Relaxed structures: TaNb5N6

Biaxial strain was applied to TaNb5N6 in the (001) plane. Positive strain is tensile. Indices refer to the conventional cell of the ordered crystal (C2/m). On the cubic axes of the simpler crystal in which Nb and Ta aren't told apart, (001) is of the type {511}. The atoms and the rest of the lattice relaxed, so that the only stress is the imposed one.

TaNb5N6 (C2/m), -2% biaxial strain in the (001) plane, relaxed in PBEsol (VASP):
{"group": "C2/m", "cell": {"a": 15.739, "b": 3.014, "c": 5.495, "beta": 109.32}, "sites": [["N", "4i", 0.0805, 0.5, 0.8888], ["N", "4i", 0.0852, 0, 0.4291], ["N", "4i", 0.2441, 0.5, 0.7182], ["Nb", "2a", 0, 0, 0], ["Nb", "4i", 0.1608, 0.5, 0.2986], ["Nb", "4i", 0.1743, 0, 0.8572], ["Ta", "2d", 0, 0.5, 0.5]]}

TaNb5N6 (C2/m), -1% biaxial strain in the (001) plane, relaxed in PBEsol (VASP):
{"group": "C2/m", "cell": {"a": 15.9, "b": 3.045, "c": 5.446, "beta": 109.06}, "sites": [["N", "4i", 0.0806, 0.5, 0.8902], ["N", "4i", 0.0851, 0, 0.4284], ["N", "4i", 0.2442, 0.5, 0.7198], ["Nb", "2a", 0, 0, 0], ["Nb", "4i", 0.1616, 0.5, 0.2999], ["Nb", "4i", 0.1737, 0, 0.8567], ["Ta", "2d", 0, 0.5, 0.5]]}

TaNb5N6 (C2/m), +1% biaxial strain in the (001) plane, relaxed in PBEsol (VASP):
{"group": "C2/m", "cell": {"a": 16.223, "b": 3.106, "c": 5.352, "beta": 108.58}, "sites": [["N", "4i", 0.0802, 0.5, 0.8946], ["N", "4i", 0.0848, 0, 0.4261], ["N", "4i", 0.2437, 0.5, 0.725], ["Nb", "2a", 0, 0, 0], ["Nb", "4i", 0.1635, 0.5, 0.3028], ["Nb", "4i", 0.1716, 0, 0.8553], ["Ta", "2d", 0, 0.5, 0.5]]}

TaNb5N6 (C2/m), +2% biaxial strain in the (001) plane, relaxed in PBEsol (VASP):
{"group": "C2/m", "cell": {"a": 16.386, "b": 3.137, "c": 5.305, "beta": 108.44}, "sites": [["N", "4i", 0.0796, 0.5, 0.8984], ["N", "4i", 0.0846, 0, 0.4246], ["N", "4i", 0.2432, 0.5, 0.7296], ["Nb", "2a", 0, 0, 0], ["Nb", "4i", 0.1651, 0.5, 0.305], ["Nb", "4i", 0.1694, 0, 0.8548], ["Ta", "2d", 0, 0.5, 0.5]]}

TaNb5N6 (C2/m), +2% biaxial strain in the (001) plane, other dimensions held, relaxed in PBEsol (VASP):
{"group": "C2/m", "cell": {"a": 16.385, "b": 3.137, "c": 5.412, "beta": 109.18}, "sites": [["N", "4i", 0.08, 0.5, 0.8947], ["N", "4i", 0.0844, 0, 0.4256], ["N", "4i", 0.2436, 0.5, 0.726], ["Nb", "2a", 0, 0, 0], ["Nb", "4i", 0.1637, 0.5, 0.3023], ["Nb", "4i", 0.1714, 0, 0.8549], ["Ta", "2d", 0, 0.5, 0.5]]}
